Relaxed structures: InSbSTe2

In a sheet of InSbSTe2, every Sb atom was replaced by Sc, Ga, As or Bi. Each began in the structure of InSbSTe2, and the atoms and the in-plane lattice relaxed within its symmetry.

A sheet of InScSTe2, relaxed in PBEsol (GPAW):
5
Lattice="4.0321 0 0 -2.0161 3.4919 0 0 0 19.8062" pbc="T T F"
S 0 2.328 6.759
Sc 2.016 1.164 7.705
Te 0 0 9.674
In 0 2.328 11.699
Te 2.016 1.164 13.269

A sheet of InGaSTe2, unstable to distortion according to a learned potential, relaxed in PBEsol (GPAW):
5
Lattice="3.8787 0 0 -1.9394 3.3591 0 0 0 19.6812" pbc="T T F"
S 0 2.239 6.62
Ga 1.939 1.12 7.643
Te 0 0 9.612
In 0 2.239 11.589
Te 1.939 1.12 13.337

A sheet of InAsSTe2, unstable to distortion according to a learned potential, relaxed in PBEsol (GPAW):
5
Lattice="3.9885 0 0 -1.9942 3.4541 0 0 0 19.6413" pbc="T T F"
S 0 2.303 6.609
As 1.994 1.151 7.73
Te 0 0 9.573
In 0 2.303 11.585
Te 1.994 1.151 13.206

A sheet of InBiSTe2, relaxed in PBEsol (GPAW):
5
Lattice="4.1748 0 0 -2.0874 3.6155 0 0 0 20.091" pbc="T T F"
S 0 2.41 6.554
Bi 2.087 1.205 7.87
Te 0 0 9.996
In 0 2.41 11.939
Te 2.087 1.205 13.442

A sheet of InGaSTe2, held on the lattice of InSbSTe2, relaxed in PBEsol (GPAW):
5
Lattice="4.1289 0 0 -2.0645 3.5758 0 0 0 19.7383" pbc="T T F"
S 0 2.384 6.85
Ga 2.064 1.192 7.75
Te 0 0 9.633
In 0 2.384 11.562
Te 2.064 1.192 13.161
